Relaxed structures: Ba7Al13

In Ba7Al13, one Al atom in 26 (11-fold site) was replaced by In or Hg. All runs used one cell of 40 atoms, in which the atoms and the lattice relaxed.

Ba7Al13 (P-3m1), relaxed in r2SCAN:
{"group": "P-3m1", "cell": {"a": 6.042, "c": 17.25}, "sites": [["Al", "2d", "1/3", "2/3", 0.6532], ["Al", "2d", "1/3", "2/3", 0.9008], ["Al", "3f", 0, 0.5, 0.5], ["Al", "6i", 0.1616, 0.3232, 0.7838], ["Ba", "1a", 0, 0, 0], ["Ba", "2c", 0, 0, 0.3932], ["Ba", "2d", "1/3", "2/3", 0.1083], ["Ba", "2d", "1/3", "2/3", 0.322]]}

In substituting for Al (11-fold site) in Ba7Al13 (P-3m1), 1 in 26, relaxed in r2SCAN:
40
Lattice="6.0655 -0.0081 0.0003 -3.0398 5.2488 -0.0003 0.0018 -0.0011 34.5399" pbc="T T T"
Al 3.031 1.744 1.701
Ba -0.002 3.495 1.856
Al 1.467 0.842 3.714
Al 4.597 0.84 3.713
Al 3.03 3.549 3.714
Ba -0.003 3.496 5.536
Al 3.031 1.744 5.957
Ba 6.06 -0.005 6.767
Al 3.027 0.015 8.605
Al 1.504 2.625 8.619
Al 4.526 2.612 8.605
Ba 6.055 -0.002 10.444
Al 0.024 3.48 11.167
Ba 3.026 1.747 11.672
Al -0.025 1.755 13.512
Al 1.493 4.385 13.512
In -1.629 4.434 13.566
Ba 3.035 1.741 15.433
Al 0.048 3.466 15.617
Ba -3.037 5.247 17.357
Al 3.04 1.739 19.014
Ba 0.005 3.491 19.171
Al 1.476 0.839 21.029
Al 4.603 0.836 21.029
Al 3.037 3.542 21.029
Ba 0.004 3.491 22.849
Al 3.038 1.74 23.276
Ba -3.034 5.245 24.083
Al -1.511 2.621 25.92
Al 1.522 2.615 25.919
Al 0 5.238 25.92
Ba -3.031 5.244 27.758
Al 0.001 3.493 28.56
Ba 3.036 1.741 28.991
Al 0.003 1.691 30.809
Al -1.562 4.396 30.81
Al 1.563 4.393 30.809
Ba 3.035 1.741 32.666
Al 0.001 3.493 32.825
Ba -3.036 5.247 34.534

In substituting for Al (11-fold site) in Ba7Al13 (P-3m1), 1 in 26, relaxed in PBEsol:
40
Lattice="5.9762 -0.0077 0.0008 -2.9948 5.1717 -0.0008 0.0046 -0.0027 34.001" pbc="T T T"
Al 2.984 1.72 1.613
Ba -0.006 3.446 1.838
Al 1.443 0.831 3.649
Al 4.526 0.83 3.65
Al 2.983 3.499 3.649
Ba -0.005 3.445 5.448
Al 2.982 1.721 5.92
Ba 5.973 -0.006 6.654
Al 2.986 0.003 8.471
Al 1.499 2.577 8.467
Al 4.472 2.577 8.471
Ba 5.971 -0.005 10.284
Al 0.022 3.43 10.96
Ba 2.98 1.722 11.488
Al -0.03 1.718 13.311
Al 1.479 4.331 13.311
In -1.597 4.364 13.362
Ba 2.989 1.717 15.184
Al 0.052 3.413 15.433
Ba -2.991 5.169 17.078
Al 2.997 1.712 18.66
Ba 0.007 3.439 18.887
Al 1.455 0.826 20.698
Al 4.538 0.823 20.699
Al 2.994 3.49 20.698
Ba 0.005 3.44 22.495
Al 2.995 1.713 22.97
Ba -2.988 5.168 23.703
Al -1.488 2.582 25.515
Al 1.499 2.577 25.515
Al 0.002 5.162 25.515
Ba -2.985 5.166 27.327
Al 0.003 3.441 28.059
Ba 2.993 1.715 28.536
Al 0.005 1.664 30.332
Al -1.538 4.331 30.332
Al 1.543 4.328 30.332
Ba 2.992 1.715 32.142
Al 0.003 3.441 32.37
Ba 5.98 -0.01 33.993

In substituting for Al (11-fold site) in Ba7Al13 (P-3m1), 1 in 26, relaxed in HSE06:
40
Lattice="6.0593 -0.0074 0.0006 -3.036 5.2438 -0.0006 0.0035 -0.002 34.47" pbc="T T T"
Al 3.03 1.742 1.694
Ba 0.001 3.491 1.858
Al 1.459 0.836 3.706
Al 4.606 0.832 3.703
Al 3.029 3.555 3.706
Ba -0.002 3.492 5.52
Al 3.034 1.739 5.923
Ba 6.052 -0.003 6.754
Al 3.02 0.032 8.578
Al 1.474 2.64 8.617
Al 4.506 2.605 8.578
Ba 6.045 0.001 10.421
Al 0.03 3.473 11.174
Ba 3.023 1.746 11.652
Al -0.027 1.736 13.487
In -1.62 4.426 13.536
Al 1.506 4.391 13.487
Ba 3.037 1.738 15.397
Al 0.056 3.458 15.59
Ba -3.029 5.24 17.318
Al 3.039 1.737 18.973
Ba 0.007 3.487 19.14
Al 1.466 0.833 20.986
Al 4.609 0.83 20.987
Al 3.035 3.55 20.986
Ba 0.005 3.488 22.799
Al 3.036 1.738 23.208
Ba -3.028 5.239 24.035
Al -1.506 2.619 25.869
Al 1.527 2.61 25.864
Al 0.002 5.232 25.869
Ba -3.027 5.239 27.701
Al 0.001 3.49 28.524
Ba 3.034 1.739 28.937
Al 0.004 1.678 30.748
Al -1.569 4.397 30.748
Al 1.572 4.394 30.748
Ba 3.034 1.74 32.593
Al 0.002 3.49 32.761
Ba -3.03 5.24 34.463

Hg substituting for Al (11-fold site) in Ba7Al13 (P-3m1), 1 in 26, relaxed in r2SCAN:
40
Lattice="6.0575 -0.0118 -0.0039 -3.0389 5.2401 0.0039 -0.0223 0.0129 34.5331" pbc="T T T"
Ba -3.028 5.234 0.006
Al 3.035 1.733 1.706
Ba 0.008 3.481 1.859
Al 1.474 0.831 3.718
Al 4.608 0.825 3.709
Al 3.036 3.537 3.718
Ba 0.008 3.481 5.547
Al 3.043 1.728 5.963
Ba -3.039 5.24 6.78
Al 3.025 0.021 8.605
Al 1.492 2.624 8.649
Al 4.513 2.598 8.605
Ba -3.04 5.241 10.48
Al 0.034 3.466 11.124
Ba 3.027 1.738 11.65
Al -0.039 1.774 13.502
Al 1.463 4.375 13.502
Hg -1.688 4.46 13.633
Ba 3.004 1.751 15.408
Al 0.014 3.477 15.605
Ba 6.035 0.002 17.32
Al 3.01 1.748 19.003
Ba -0.021 3.498 19.154
Al 1.449 0.85 21.018
Al 4.574 0.845 21.015
Al 3.007 3.549 21.018
Ba -0.021 3.498 22.844
Al 3.01 1.748 23.265
Ba 6.04 -0.002 24.068
Al 3.014 0.004 25.91
Al -1.535 2.628 25.914
Al 1.493 2.623 25.913
Ba -3.05 5.247 27.755
Al -0.02 3.497 28.554
Ba 3.011 1.747 28.982
Al -0.017 1.699 30.804
Al -1.581 4.398 30.807
Al 1.539 4.394 30.804
Ba 3.013 1.746 32.659
Al -0.019 3.496 32.822

Hg substituting for Al (11-fold site) in Ba7Al13 (P-3m1), 1 in 26, relaxed in PBEsol:
40
Lattice="5.9659 -0.0079 -0.0011 -2.9898 5.1626 0.0011 -0.0065 0.0037 33.9926" pbc="T T T"
Al 2.983 1.714 1.617
Ba 0 3.436 1.84
Al 1.445 0.825 3.654
Al 4.528 0.822 3.65
Al 2.984 3.491 3.654
Ba 0.002 3.435 5.458
Al 2.986 1.712 5.927
Ba -0.002 0.001 6.665
Al 2.981 0.003 8.475
Al 1.498 2.572 8.485
Al 4.464 2.571 8.475
Ba -2.988 5.161 10.304
Al 0.03 3.419 10.955
Ba 2.986 1.712 11.466
Al -0.028 1.718 13.307
Al 1.475 4.32 13.307
Hg -1.618 4.371 13.395
Ba 2.974 1.72 15.165
Al 0.031 3.419 15.415
Ba 5.956 -0.002 17.047
Al 2.977 1.718 18.646
Ba -0.007 3.441 18.869
Al 1.438 0.833 20.685
Al 4.517 0.829 20.684
Al 2.974 3.493 20.685
Ba -0.009 3.441 22.489
Al 2.976 1.718 22.96
Ba 5.96 -0.004 23.689
Al 2.979 -0.002 25.505
Al -1.499 2.583 25.506
Al 1.484 2.58 25.506
Ba -2.991 5.163 27.321
Al -0.007 3.441 28.05
Ba 2.977 1.717 28.526
Al -0.005 1.668 30.325
Al -1.545 4.329 30.325
Al 1.529 4.325 30.325
Ba 2.978 1.717 32.134
Al -0.007 3.441 32.364
Ba -2.994 5.165 33.989

Hg substituting for Al (11-fold site) in Ba7Al13 (P-3m1), 1 in 26, relaxed in HSE06:
40
Lattice="6.0513 -0.0104 -0.0024 -3.0347 5.2354 0.0024 -0.0136 0.0078 34.4812" pbc="T T T"
Ba -3.024 5.229 0.005
Al 3.033 1.732 1.697
Ba 0.009 3.478 1.859
Al 1.464 0.826 3.707
Al 4.614 0.819 3.698
Al 3.033 3.544 3.707
Ba 0.007 3.479 5.532
Al 3.043 1.726 5.933
Ba 6.047 -0.008 6.756
Al 3.015 0.036 8.582
Al 1.472 2.634 8.643
Al 4.493 2.596 8.582
Ba 6.044 -0.006 10.457
Al 0.035 3.463 11.128
Ba 3.022 1.739 11.627
Al -0.04 1.755 13.485
Al 1.477 4.382 13.485
Hg -1.667 4.446 13.603
Ba 3.011 1.745 15.387
Al 0.029 3.466 15.59
Ba 6.039 -0.003 17.297
Al 3.017 1.741 18.978
Ba -0.011 3.49 19.136
Al 1.448 0.839 20.99
Al 4.587 0.835 20.989
Al 3.014 3.552 20.99
Ba -0.012 3.49 22.81
Al 3.017 1.741 23.214
Ba -0.009 0.005 24.039
Al 3.019 0.003 25.873
Al 1.495 2.62 25.88
Al 4.523 2.609 25.873
Ba -3.039 5.238 27.713
Al -0.011 3.489 28.532
Ba 3.017 1.741 28.943
Al -0.007 1.682 30.759
Al -1.579 4.395 30.76
Al 1.556 4.391 30.759
Ba 3.019 1.74 32.603
Al -0.01 3.489 32.774
